Relaxed structures: AlHfNbO6

Films of AlHfNbO6 with (100) faces were cut to different thicknesses. Each has the bulk's composition, and bare surfaces. The in-plane lattice was held at the bulk's, and all atoms relaxed.

The (100) surface of AlHfNbO6 (P42nm), 4.7 Å film, relaxed in HSE06:
18
Lattice="4.6562 0 0 0 9.1122 0 0 0 17.2278" pbc="T T F"
O 3.881 7.491 6.37
O 3.969 1.695 6.577
O 3.865 4.515 6.603
Hf 4.449 0.035 7.413
Nb 4.415 6.049 7.413
Al 4.414 3.066 7.609
O 1.047 7.538 8.144
O 0.926 4.46 8.281
O 0.972 1.6 8.368
O 3.3 6.156 8.859
O 3.254 9.016 8.947
O 3.375 2.982 9.084
Al 2.085 7.622 9.619
Nb 2.087 1.493 9.815
Hf 2.121 4.591 9.815
O 1.536 9.071 10.625
O 1.641 6.251 10.651
O 1.553 2.935 10.858

The (100) surface of AlHfNbO6 (P42nm), 4.7 Å film, relaxed in PBEsol:
18
Lattice="4.6596 0 0 0 9.1096 0 0 0 17.2278" pbc="T T F"
O 3.864 7.498 6.376
O 3.949 1.685 6.577
O 3.86 4.51 6.607
Hf 4.45 0.031 7.416
Nb 4.421 6.054 7.423
Al 4.425 3.058 7.607
O 1.062 7.538 8.131
O 0.982 1.606 8.339
O 0.944 4.459 8.268
O 3.312 6.161 8.889
O 3.274 9.014 8.96
O 3.392 2.983 9.097
Al 2.095 7.613 9.62
Nb 2.091 1.499 9.805
Hf 2.12 4.585 9.812
O 1.53 9.065 10.621
O 1.619 6.239 10.651
O 1.534 2.943 10.852

The (100) surface of AlHfNbO6 (P42nm), 4.7 Å film, relaxed in r2SCAN:
18
Lattice="4.6599 0 0 0 9.1297 0 0 0 17.2278" pbc="T T F"
O 3.866 7.513 6.37
O 3.948 1.696 6.588
O 3.858 4.515 6.612
Hf 4.451 0.034 7.411
Nb 4.421 6.065 7.414
Al 4.424 3.067 7.614
O 1.064 7.558 8.131
O 0.983 1.61 8.347
O 0.943 4.461 8.273
O 3.313 6.175 8.881
O 3.273 9.026 8.955
O 3.394 2.993 9.097
Al 2.094 7.632 9.614
Nb 2.091 1.5 9.814
Hf 2.122 4.599 9.816
O 1.619 6.261 10.64
O 1.528 9.079 10.616
O 1.536 2.948 10.858

The (100) surface of AlHfNbO6 (P42nm), 7.0 Å film, relaxed in HSE06:
27
Lattice="4.6562 0 0 0 9.1122 0 0 0 19.5576" pbc="T T F"
O 4.129 7.487 6.38
O 4.089 1.663 6.514
O 3.911 4.556 6.62
Hf 4.607 0.058 7.436
Al 4.565 3.055 7.523
Nb 4.521 6.045 7.477
O 1.015 4.469 8.213
O 1.058 1.616 8.334
O 1.108 7.523 8.339
O 3.341 2.964 8.911
O 3.293 6.173 8.894
O 3.246 9.07 8.897
Nb 2.328 1.503 9.779
Hf 2.328 4.543 9.779
Al 2.328 7.609 9.779
O 1.315 2.964 10.647
O 1.363 6.173 10.664
O 1.411 9.07 10.66
O 3.599 1.616 11.224
O 3.549 7.523 11.219
O 3.641 4.469 11.345
Al 0.092 3.055 12.035
Hf 0.049 0.058 12.122
Nb 0.136 6.045 12.081
O 0.745 4.556 12.938
O 0.567 1.663 13.044
O 0.527 7.487 13.178

The (100) surface of AlHfNbO6 (P42nm), 7.0 Å film, relaxed in PBEsol:
27
Lattice="4.6596 0 0 0 9.1096 0 0 0 19.5576" pbc="T T F"
O 4.131 7.496 6.371
O 4.06 1.653 6.517
O 3.913 4.547 6.615
Hf 4.602 0.055 7.438
Al 4.578 3.049 7.519
Nb 4.531 6.047 7.478
O 1.039 4.468 8.198
O 1.073 1.619 8.304
O 1.113 7.521 8.338
O 3.362 2.97 8.929
O 3.299 6.171 8.9
O 3.258 9.064 8.904
Nb 2.33 1.508 9.779
Hf 2.33 4.544 9.779
Al 2.33 7.607 9.779
O 1.297 2.97 10.629
O 1.361 6.171 10.657
O 1.402 9.064 10.654
O 3.546 7.521 11.22
O 3.587 1.619 11.253
O 3.621 4.468 11.359
Al 0.081 3.049 12.039
Hf 0.058 0.055 12.12
Nb 0.129 6.047 12.08
O 0.747 4.547 12.943
O 0.599 1.653 13.04
O 0.528 7.496 13.187

The (100) surface of AlHfNbO6 (P42nm), 7.0 Å film, relaxed in r2SCAN:
27
Lattice="4.6599 0 0 0 9.1297 0 0 0 19.5576" pbc="T T F"
O 4.12 7.511 6.373
O 4.064 1.663 6.521
O 3.908 4.554 6.618
Hf 4.605 0.058 7.433
Al 4.571 3.057 7.522
Nb 4.526 6.058 7.473
O 1.029 4.472 8.203
O 1.066 1.626 8.312
O 1.117 7.543 8.334
O 3.359 2.977 8.92
O 3.3 6.186 8.904
O 3.26 9.081 8.905
Nb 2.33 1.507 9.779
Hf 2.33 4.551 9.779
Al 2.33 7.622 9.779
O 1.301 2.977 10.638
O 1.36 6.186 10.653
O 1.4 9.081 10.652
O 3.594 1.626 11.246
O 3.543 7.543 11.223
O 3.631 4.472 11.354
Al 0.089 3.057 12.036
Hf 0.055 0.058 12.125
Nb 0.134 6.058 12.085
O 0.752 4.554 12.94
O 0.596 1.663 13.036
O 0.54 7.511 13.185

The (100) surface of AlHfNbO6 (P42nm), 9.3 Å film, relaxed in HSE06:
36
Lattice="4.6562 0 0 0 9.1122 0 0 0 21.8874" pbc="T T F"
O 4.007 7.498 6.374
O 4.091 1.681 6.501
O 3.855 4.556 6.593
Hf 4.537 0.061 7.434
Nb 4.439 6.054 7.444
Al 4.481 3.068 7.531
O 0.942 4.454 8.218
O 1.044 7.527 8.271
O 0.989 1.599 8.401
O 3.268 2.957 8.905
O 3.227 6.168 8.861
O 3.201 9.067 8.889
Al 2.222 7.604 9.703
Nb 2.235 1.521 9.818
Hf 2.206 4.555 9.779
O 1.367 6.182 10.638
O 1.441 9.056 10.644
O 1.336 2.96 10.753
O 3.664 7.516 11.134
O 3.695 1.626 11.249
O 3.769 4.499 11.243
Hf 4.534 -0.001 12.108
Nb 4.563 6.077 12.07
Al 4.55 3.048 12.184
O 0.899 1.612 13.026
O 0.873 4.511 12.999
O 0.94 7.513 12.982
O 3.317 6.155 13.487
O 3.372 2.971 13.616
O 3.27 9.01 13.669
Nb 2.111 1.498 14.443
Al 2.153 7.624 14.356
Hf 2.209 4.617 14.453
O 1.527 0 15.294
O 1.763 6.238 15.387
O 1.679 2.942 15.513

The (100) surface of AlHfNbO6 (P42nm), 9.3 Å film, relaxed in PBEsol:
36
Lattice="4.6596 0 0 0 9.1096 0 0 0 21.8874" pbc="T T F"
O 4.006 7.504 6.369
O 4.068 1.667 6.496
O 3.859 4.544 6.594
Hf 4.533 0.056 7.435
Nb 4.45 6.054 7.448
Al 4.498 3.055 7.53
O 0.966 4.453 8.206
O 1.052 7.525 8.271
O 0.99 1.611 8.379
O 3.281 2.96 8.916
O 3.237 6.165 8.874
O 3.207 9.066 8.89
Al 2.229 7.603 9.709
Nb 2.236 1.523 9.818
Hf 2.208 4.556 9.778
O 1.359 6.178 10.634
O 1.427 9.052 10.64
O 1.32 2.97 10.751
O 3.65 7.525 11.137
O 3.757 4.497 11.247
O 3.688 1.624 11.254
Hf 4.537 0.001 12.109
Nb 4.566 6.078 12.069
Al 4.559 3.048 12.179
O 0.907 1.611 13.013
O 0.877 4.511 12.997
O 0.951 7.514 12.971
O 3.32 6.165 13.509
O 3.381 2.97 13.617
O 3.296 9.008 13.681
Nb 2.12 1.499 14.439
Al 2.169 7.61 14.358
Hf 2.204 4.611 14.452
O 1.529 9.098 15.293
O 1.738 6.222 15.391
O 1.676 2.949 15.518

The (100) surface of AlHfNbO6 (P42nm), 9.3 Å film, relaxed in r2SCAN:
36
Lattice="4.6599 0 0 0 9.1297 0 0 0 21.8874" pbc="T T F"
O 3.999 7.52 6.368
O 4.07 1.68 6.503
O 3.855 4.552 6.594
Hf 4.537 0.06 7.43
Nb 4.447 6.066 7.439
Al 4.491 3.067 7.532
O 0.957 4.455 8.212
O 1.055 7.546 8.268
O 0.991 1.614 8.383
O 3.283 2.969 8.912
O 3.238 6.179 8.871
O 3.212 9.082 8.889
Al 2.231 7.618 9.704
Nb 2.237 1.524 9.819
Hf 2.208 4.563 9.777
O 1.364 6.194 10.629
O 1.431 9.067 10.637
O 1.323 2.976 10.754
O 3.652 7.541 11.133
O 3.694 1.629 11.258
O 3.761 4.503 11.251
Nb 4.567 6.089 12.068
Hf 4.538 9.128 12.11
Al 4.561 3.053 12.183
O 0.908 1.614 13.016
O 0.882 4.517 12.998
O 0.953 7.534 12.976
O 3.321 6.179 13.505
O 3.385 2.981 13.62
O 3.287 9.02 13.676
Nb 2.117 1.501 14.448
Al 2.161 7.631 14.355
Hf 2.207 4.625 14.458
O 1.525 9.117 15.294
O 1.74 6.244 15.384
O 1.669 2.956 15.52
